Computed properties of CrVO3 (R32)

The starting structure is that of Cr2O3 (R-3c), with half of the Cr replaced by V in one ordered arrangement.

Structure relaxed by PBE in the program VASP. Relaxed separately: the machine-learned potential MACE-MPA-0.

Computing times, on virtual CPUs of a shared server
Method | k-points | One run
PBE (VASP) | 8×8×8 | 1.9 min on 8 CPUs
MACE-MPA-0 | n/a | under 1 s on 1 CPU
One run is the wall time to compute the 10-atom cell from scratch, at fixed geometry with those k-points, plus any analysis of its bands, orbitals and charges, which differs between methods.

PBE often misses the gap of magnetic compounds like this one. Bulk CrVO3 was computed with one antiparallel order, which can lower its symmetry. At its relaxed geometry under PBE, the parallel order ends about 130 meV per magnetic atom higher, and no other order was tried.

Trigonal, R32 (No. 155, hexagonal axes), with a = 4.928 Å, c = 14.079 Å
O 9d (0, 0.6853, 0), 9e (0, 0.3147, 1/2)
V 6c (0, 0, 0.4050)
Cr 6c (0, 0, 0.0946)

V has 6 O at 1.97 to 2.05 Å; Cr has 6 O at 1.97 to 2.04 Å.

Property | PBE | MACE-MPA-0
Formation energy (eV/atom) | −2.115 | n/a
Volume per atom (Å³) | 9.87 | 10.48
Bulk modulus (GPa) | n/a | 205

It has no band gap in PBE. Local-orbital LDA in the program CP2K has no result, as it didn't converge within the allowed steps.

At 0 K, MACE-MPA-0 finds no imaginary vibration in a supercell of 80 atoms.